HfTi3V2C2N4 (Pmm2)

This crystal was built from ZrTi3V2N6 (Pmm2; itself made from TiN by substitution) by replacing Zr by Hf, then replacing 33.3% of the N by C in an ordered pattern.

VASP relaxed the cell in PBEsol, with PBE PAW potentials (C, N, Ti_sv, V_sv, Hf_pv), a 520 eV cutoff, Gaussian smearing of 0.1 eV. A copy was also relaxed with the machine-learned potential PET-OMat-S.

Computing times, on virtual CPUs of a shared server
Method | k-points | One run
PBEsol (VASP) | 11×8×4 | 2.9 min on 4 CPUs
PET-OMat-S | n/a | under 1 s on 1 CPU
One run is the wall time to compute the 12-atom cell from scratch, at fixed geometry with those k-points, plus any analysis of its bands, orbitals and charges, which differs between methods.

The density of states is a broadened average over interpolated bands, and can be 20% or more from the value at the Fermi level itself. The formation energy's elemental references include diamond-cubic C.

data_HfTi3V2C2N4
_symmetry_space_group_name_H-M 'Pmm2'
_symmetry_Int_Tables_number 25
_cell_length_a 3.005
_cell_length_b 4.235
_cell_length_c 9.05
_cell_angle_alpha 90
_cell_angle_beta 90
_cell_angle_gamma 90
loop_
_atom_site_label
_atom_site_fract_x
_atom_site_fract_y
_atom_site_fract_z
N1 0 0.5 0.6665
C1 0.5 0 0.5144
N2 0 0.5 0.3359
N3 0.5 0 0.1595
C2 0 0.5 0.9955
N4 0.5 0 0.8301
Ti1 0 0 0.9933
Ti2 0.5 0.5 0.8307
Ti3 0.5 0.5 0.1572
V1 0 0 0.6638
V2 0.5 0.5 0.5148
Hf1 0 0 0.3382

At 0 K, PET-OMat-S finds no imaginary vibration in a supercell of 48 atoms.

Property | PBEsol | PET-OMat-S
Formation energy (eV/atom) | −1.396 | −1.275
Volume per atom (Å³) | 9.60 | 9.94
Bulk modulus (GPa) | n/a | 255
Density of states within 0.4 eV of E_F (states/eV per atom) | 0.46 | n/a

It has no band gap in PBEsol, and the states at the Fermi level are mainly V d and Ti d.